Relaxed structures: ScTaPd6

A uniaxial stress strained ScTaPd6 along [001]. Positive strain is tensile. The atoms and the rest of the lattice relaxed, so that the only stress is the imposed one.

ScTaPd6 (P4/mmm), +1.5% uniaxial strain along [001], relaxed in PBEsol (GPAW):
{"group": "P4/mmm", "cell": {"a": 3.905, "c": 7.981}, "sites": [["Pd", "1c", 0.5, 0.5, 0], ["Pd", "1d", 0.5, 0.5, 0.5], ["Pd", "4i", 0, 0.5, 0.2426], ["Sc", "1b", 0, 0, 0.5], ["Ta", "1a", 0, 0, 0]]}

ScTaPd6 (P4/mmm), +3% uniaxial strain along [001], relaxed in PBEsol (GPAW):
{"group": "P4/mmm", "cell": {"a": 3.888, "c": 8.098}, "sites": [["Pd", "1c", 0.5, 0.5, 0], ["Pd", "1d", 0.5, 0.5, 0.5], ["Pd", "4i", 0, 0.5, 0.2422], ["Sc", "1b", 0, 0, 0.5], ["Ta", "1a", 0, 0, 0]]}

ScTaPd6 (P4/mmm), +4.5% uniaxial strain along [001], relaxed in PBEsol (GPAW):
{"group": "P4/mmm", "cell": {"a": 3.873, "c": 8.216}, "sites": [["Pd", "1c", 0.5, 0.5, 0], ["Pd", "1d", 0.5, 0.5, 0.5], ["Pd", "4i", 0, 0.5, 0.2417], ["Sc", "1b", 0, 0, 0.5], ["Ta", "1a", 0, 0, 0]]}

ScTaPd6 (P4/mmm), +4.5% uniaxial strain along [001], other dimensions held, relaxed in PBEsol (GPAW):
{"group": "P4/mmm", "cell": {"a": 3.923, "c": 8.216}, "sites": [["Pd", "1c", 0.5, 0.5, 0], ["Pd", "1d", 0.5, 0.5, 0.5], ["Pd", "4i", 0, 0.5, 0.2405], ["Sc", "1b", 0, 0, 0.5], ["Ta", "1a", 0, 0, 0]]}
